Relaxed structures: Ti2AgAl3

Films of Ti2AgAl3 with (11-20) faces were cut to different thicknesses. Each has the bulk's composition, and bare surfaces. The in-plane lattice was held at the bulk's, and all atoms relaxed.

Ti2AgAl3 (P3m1), relaxed in PBEsol:
{"group": "P3m1", "cell": {"a": 2.91, "c": 13.445}, "sites": [["Ag", "1b", "1/3", "2/3", 0.6679], ["Al", "1a", 0, 0, 0.5021], ["Al", "1a", 0, 0, 0.9991], ["Al", "1c", "2/3", "1/3", 0.8309], ["Ti", "1b", "1/3", "2/3", 0.1676], ["Ti", "1c", "2/3", "1/3", 0.3324]]}

The (11-20) surface of Ti2AgAl3 (P3m1), 4.4 Å film, relaxed in r2SCAN:
18
Lattice="13.5199 0 0 0 5.0638 0 0 0 15.9078" pbc="T T F"
Ag 4.491 0.706 6.533
Al 2.266 4.303 6.539
Ti 11.276 1.253 6.6
Al 6.758 2.232 6.579
Al 0.036 2.905 6.572
Ti 8.989 3.813 6.571
Al 0.045 0.323 7.954
Ti 9.098 1.383 7.954
Al 2.298 1.761 7.954
Ag 4.481 3.232 7.954
Ti 11.158 3.679 7.954
Al 6.687 4.772 7.954
Ti 11.276 1.253 9.308
Al 6.758 2.232 9.329
Al 0.036 2.905 9.336
Ti 8.989 3.813 9.337
Ag 4.491 0.706 9.375
Al 2.266 4.303 9.369

The (11-20) surface of Ti2AgAl3 (P3m1), 4.4 Å film, relaxed in PBEsol:
18
Lattice="13.4443 0 0 0 5.0396 0 0 0 15.9078" pbc="T T F"
Ag 4.481 0.7 6.545
Al 2.271 4.269 6.527
Ti 11.183 1.199 6.616
Al 6.712 2.245 6.563
Al 0.027 2.862 6.569
Ti 8.955 3.86 6.59
Al 0.034 0.295 7.954
Ti 9.015 1.451 7.954
Al 2.297 1.736 7.954
Ag 4.465 3.217 7.954
Ti 11.11 3.614 7.954
Al 6.651 4.775 7.954
Ti 11.183 1.199 9.292
Al 6.712 2.245 9.345
Al 0.027 2.862 9.339
Ti 8.955 3.86 9.318
Ag 4.481 0.7 9.363
Al 2.271 4.269 9.381

The (11-20) surface of Ti2AgAl3 (P3m1), 5.8 Å film, relaxed in r2SCAN:
24
Lattice="13.5199 0 0 0 5.0638 0 0 0 17.3617" pbc="T T F"
Ag 4.478 0.73 6.591
Ti 11.228 1.389 6.624
Al 0.003 2.938 6.592
Ti 9.054 3.702 6.583
Al 6.766 2.17 6.744
Al 2.273 4.326 6.655
Al 2.282 1.793 7.824
Ag 4.478 3.253 7.817
Al 6.707 4.692 7.796
Al 0.044 0.379 7.891
Ti 11.301 3.864 8.022
Ti 8.985 1.147 8.071
Ti 11.301 1.332 9.34
Ti 8.985 3.679 9.291
Ag 4.478 0.722 9.545
Al 0.044 2.91 9.47
Al 2.282 4.325 9.538
Al 6.707 2.16 9.565
Al 6.766 4.701 10.618
Al 2.273 1.794 10.707
Ti 11.228 3.921 10.738
Al 0.003 0.406 10.769
Ti 9.054 1.17 10.779
Ag 4.478 3.262 10.77

The (11-20) surface of Ti2AgAl3 (P3m1), 5.8 Å film, relaxed in PBEsol:
24
Lattice="13.4443 0 0 0 5.0396 0 0 0 17.3617" pbc="T T F"
Ag 4.463 0.726 6.611
Ti 11.146 1.365 6.645
Al 13.431 2.929 6.588
Ti 9.018 3.685 6.624
Al 2.278 4.298 6.629
Al 6.72 2.157 6.716
Al 2.283 1.777 7.824
Ag 4.458 3.238 7.822
Al 6.666 4.679 7.808
Al 0.039 0.374 7.886
Ti 11.234 3.836 8.038
Ti 8.931 1.173 8.075
Ti 11.234 1.317 9.323
Ti 8.931 3.693 9.287
Ag 4.458 0.719 9.54
Al 0.039 2.894 9.476
Al 2.283 4.297 9.538
Al 6.666 2.159 9.554
Al 6.72 4.677 10.645
Ti 9.018 1.165 10.738
Al 2.278 1.778 10.733
Ti 11.146 3.885 10.716
Al 13.431 0.409 10.774
Ag 4.463 3.245 10.751

The (11-20) surface of Ti2AgAl3 (P3m1), 7.3 Å film, relaxed in r2SCAN:
30
Lattice="13.5199 0 0 0 5.0638 0 0 0 18.8157" pbc="T T F"
Ag 4.482 0.8 6.517
Ti 11.211 0.964 6.601
Al 6.671 2.433 6.637
Al 0.051 2.652 6.629
Ti 9.082 4.11 6.579
Al 2.283 4.268 6.632
Ag 4.486 3.354 7.841
Al 2.297 1.701 7.909
Ti 8.994 1.699 7.936
Al 6.733 5.002 7.948
Al 0.018 0.041 7.979
Ti 11.284 3.367 7.965
Ti 11.235 0.842 9.408
Ag 4.489 0.853 9.408
Al 0.028 2.517 9.408
Al 6.714 2.482 9.408
Ti 9.032 4.212 9.408
Al 2.315 4.271 9.408
Al 0.018 0.041 10.837
Al 2.297 1.701 10.907
Ti 8.994 1.699 10.879
Ti 11.284 3.367 10.851
Al 6.733 5.002 10.868
Ag 4.486 3.354 10.975
Ti 11.211 0.964 12.214
Al 6.671 2.433 12.179
Al 0.051 2.652 12.187
Ti 9.082 4.11 12.237
Al 2.283 4.268 12.184
Ag 4.482 0.8 12.298

The (11-20) surface of Ti2AgAl3 (P3m1), 7.3 Å film, relaxed in PBEsol:
30
Lattice="13.4443 0 0 0 5.0396 0 0 0 18.8157" pbc="T T F"
Ag 4.481 0.786 6.538
Al 6.641 2.426 6.607
Al 0.027 2.623 6.614
Ti 9.044 4.108 6.629
Al 2.291 4.243 6.604
Ti 11.104 0.947 6.662
Ag 4.469 3.332 7.849
Al 2.304 1.685 7.882
Al 6.691 4.994 7.937
Al 0.013 0.027 7.967
Ti 8.919 1.736 7.98
Ti 11.225 3.323 7.998
Ag 4.46 0.844 9.408
Ti 11.188 0.83 9.408
Al 0.045 2.483 9.408
Al 6.649 2.501 9.408
Al 2.32 4.236 9.408
Ti 8.974 4.239 9.408
Al 0.013 0.027 10.848
Ti 8.919 1.736 10.836
Ti 11.225 3.323 10.818
Al 2.304 1.685 10.934
Al 6.691 4.994 10.878
Ag 4.469 3.332 10.966
Ti 11.104 0.947 12.153
Al 6.641 2.426 12.208
Al 0.027 2.623 12.202
Ti 9.044 4.108 12.187
Al 2.291 4.243 12.211
Ag 4.481 0.786 12.278

The (11-20) surface of Ti2AgAl3 (P3m1), 8.7 Å film, relaxed in r2SCAN:
36
Lattice="13.5199 0 0 0 5.0638 0 0 0 20.2696" pbc="T T F"
Ag 4.473 0.8 6.546
Ti 11.196 0.917 6.601
Ti 9.066 4.112 6.573
Al 6.666 2.406 6.692
Al 0.075 2.671 6.672
Al 2.278 4.297 6.669
Ag 4.483 3.356 7.847
Al 2.299 1.736 7.904
Ti 8.983 1.669 7.927
Ti 11.285 3.355 7.928
Al 0.011 0.06 7.983
Al 6.723 4.98 7.951
Ag 4.497 0.896 9.442
Ti 11.237 0.863 9.38
Ti 9.06 4.165 9.354
Al 0.016 2.529 9.468
Al 6.758 2.484 9.486
Al 2.292 4.277 9.451
Al 2.292 1.745 10.819
Ag 4.497 3.428 10.827
Al 6.758 5.016 10.783
Al 0.016 5.061 10.802
Ti 9.06 1.633 10.916
Ti 11.237 3.395 10.889
Ti 11.285 0.823 12.342
Al 6.723 2.449 12.318
Al 0.011 2.592 12.287
Ti 8.983 4.201 12.342
Ag 4.483 0.824 12.422
Al 2.299 4.268 12.365
Al 0.075 0.139 13.598
Al 2.278 1.766 13.6
Al 6.666 4.938 13.577
Ti 9.066 1.58 13.696
Ag 4.473 3.332 13.723
Ti 11.196 3.449 13.669

The (11-20) surface of Ti2AgAl3 (P3m1), 8.7 Å film, relaxed in PBEsol:
36
Lattice="13.4443 0 0 0 5.0396 0 0 0 20.2696" pbc="T T F"
Ag 4.47 0.79 6.575
Ti 9.025 4.099 6.622
Al 2.28 4.272 6.634
Ti 11.11 0.919 6.652
Al 6.64 2.394 6.665
Al 0.055 2.65 6.653
Al 2.3 1.722 7.88
Ag 4.467 3.337 7.859
Al 6.684 4.963 7.949
Al 0.004 0.059 7.965
Ti 8.921 1.677 7.96
Ti 11.222 3.327 7.964
Ag 4.467 0.89 9.448
Ti 11.171 0.859 9.382
Ti 8.999 4.151 9.366
Al 2.296 4.255 9.438
Al 0.019 2.505 9.471
Al 6.701 2.487 9.481
Al 2.296 1.735 10.832
Ag 4.467 3.41 10.822
Al 0.019 5.025 10.799
Al 6.701 5.007 10.788
Ti 8.999 1.631 10.903
Ti 11.171 3.379 10.887
Ti 11.222 0.808 12.306
Al 6.684 2.443 12.32
Al 0.004 2.579 12.304
Ti 8.921 4.197 12.31
Ag 4.467 0.817 12.41
Al 2.3 4.242 12.39
Al 0.055 0.13 13.617
Ti 9.025 1.58 13.647
Al 2.28 1.752 13.635
Ti 11.11 3.439 13.617
Al 6.64 4.914 13.604
Ag 4.47 3.31 13.695
